Relaxed structures: Ag2TeS

In Ag2TeS, every Ag atom was replaced by Cu or Au. Each began in the structure of Ag2TeS, and the atoms and the lattice relaxed within its symmetry.

Ag2TeS (Cmc21), relaxed in LDA (VASP):
{"group": "Cmc2_1", "cell": {"a": 4.359, "b": 10.31, "c": 8.132}, "sites": [["Ag", "4a", 0, 0.121, 0.9981], ["Ag", "4a", 0, 0.2816, 0.6925], ["S", "4a", 0, 0.3282, 0.1555], ["Te", "4a", 0, 0.4838, 0.9101]]}

Ag2TeS (Cmc21), relaxed in mBEEF (VASP):
{"group": "Cmc2_1", "cell": {"a": 4.567, "b": 10.235, "c": 8.765}, "sites": [["Ag", "4a", 0, 0.1034, 0.997], ["Ag", "4a", 0, 0.2829, 0.6976], ["S", "4a", 0, 0.3207, 0.1419], ["Te", "4a", 0, 0.4725, 0.9197]]}

Ag2TeS (Cmc21), relaxed in OFR2 (VASP):
{"group": "Cmc2_1", "cell": {"a": 4.481, "b": 10.351, "c": 8.278}, "sites": [["Ag", "4a", 0, 0.1144, 0], ["Ag", "4a", 0, 0.28, 0.6908], ["S", "4a", 0, 0.3273, 0.1532], ["Te", "4a", 0, 0.4813, 0.9123]]}

Ag2TeS (Cmc21), relaxed in HSE06 (our DFT code):
{"group": "Cmc2_1", "cell": {"a": 4.62, "b": 10.302, "c": 8.593}, "sites": [["Ag", "4a", 0, 0.1046, 0.9987], ["Ag", "4a", 0, 0.2811, 0.688], ["S", "4a", 0, 0.3213, 0.1473], ["Te", "4a", 0, 0.4725, 0.9223]]}

Ag2TeS (Cmc21), relaxed in AM05 (SIESTA):
{"group": "Cmc2_1", "cell": {"a": 4.487, "b": 10.435, "c": 8.109}, "sites": [["Ag", "4a", 0, 0.1179, 0.9981], ["Ag", "4a", 0, 0.2809, 0.6824], ["S", "4a", 0, 0.3269, 0.1621], ["Te", "4a", 0, 0.4822, 0.9137]]}

Cu2TeS (Cmc21), relaxed in r2SCAN (our DFT code):
{"group": "Cmc2_1", "cell": {"a": 4.065, "b": 10.022, "c": 8.132}, "sites": [["Cu", "4a", 0, 0.099, 0.0117], ["Cu", "4a", 0, 0.3048, 0.6752], ["S", "4a", 0, 0.2937, 0.1498], ["Te", "4a", 0, 0.4697, 0.9195]]}

Cu2TeS (Cmc21), relaxed in HSE06 (our DFT code):
{"group": "Cmc2_1", "cell": {"a": 4.176, "b": 9.891, "c": 8.206}, "sites": [["Cu", "4a", 0, 0.0988, 0.007], ["Cu", "4a", 0, 0.2981, 0.6792], ["S", "4a", 0, 0.2977, 0.1467], ["Te", "4a", 0, 0.4674, 0.9233]]}

Cu2TeS (Cmc21), relaxed in AM05 (SIESTA):
{"group": "Cmc2_1", "cell": {"a": 4.046, "b": 9.992, "c": 7.85}, "sites": [["Cu", "4a", 0, 0.1109, 0.0088], ["Cu", "4a", 0, 0.2993, 0.6688], ["S", "4a", 0, 0.3028, 0.1637], ["Te", "4a", 0, 0.477, 0.9148]]}

Au2TeS (Cmc21), relaxed in LDA (VASP):
{"group": "Cmc2_1", "cell": {"a": 4.001, "b": 11.241, "c": 8.03}, "sites": [["Au", "4a", 0, 0.0941, 0.0297], ["Au", "4a", 0, 0.274, 0.6513], ["S", "4a", 0, 0.3432, 0.1732], ["Te", "4a", 0, 0.4725, 0.902]]}

Au2TeS (Cmc21), relaxed in OFR2 (VASP) (doubtful: it relaxed to a cell whose proportions differ from the given one's by over 8%):
{"group": "Cmc2_1", "cell": {"a": 3.8, "b": 12.458, "c": 8.245}, "sites": [["Au", "4a", 0, 0.1045, 0.0368], ["Au", "4a", 0, 0.2604, 0.6213], ["S", "4a", 0, 0.3568, 0.1722], ["Te", "4a", 0, 0.4761, 0.9258]]}

Au2TeS (Cmc21), relaxed in AM05 (SIESTA) (doubtful: it relaxed to a cell whose proportions differ from the given one's by over 8%):
{"group": "Cmc2_1", "cell": {"a": 4.228, "b": 11.012, "c": 7.987}, "sites": [["Au", "4a", 0, 0.0941, 0.0263], ["Au", "4a", 0, 0.2757, 0.6537], ["S", "4a", 0, 0.3356, 0.1734], ["Te", "4a", 0, 0.4736, 0.9028]]}

Cu2TeS (Cmc21), held on the lattice of Ag2TeS, relaxed in HSE06 (our DFT code):
{"group": "Cmc2_1", "cell": {"a": 4.621, "b": 10.304, "c": 8.595}, "sites": [["Cu", "4a", 0, 0.0505, 0.0139], ["Cu", "4a", 0, 0.3416, 0.661], ["S", "4a", 0, 0.2486, 0.1306], ["Te", "4a", 0, 0.4362, 0.9507]]}

Cu2TeS (Cmc21), held on the lattice of Ag2TeS, relaxed in AM05 (SIESTA):
{"group": "Cmc2_1", "cell": {"a": 4.487, "b": 10.435, "c": 8.108}, "sites": [["Cu", "4a", 0, 0.0664, 0.0225], ["Cu", "4a", 0, 0.338, 0.6437], ["S", "4a", 0, 0.2573, 0.148], ["Te", "4a", 0, 0.4472, 0.942]]}
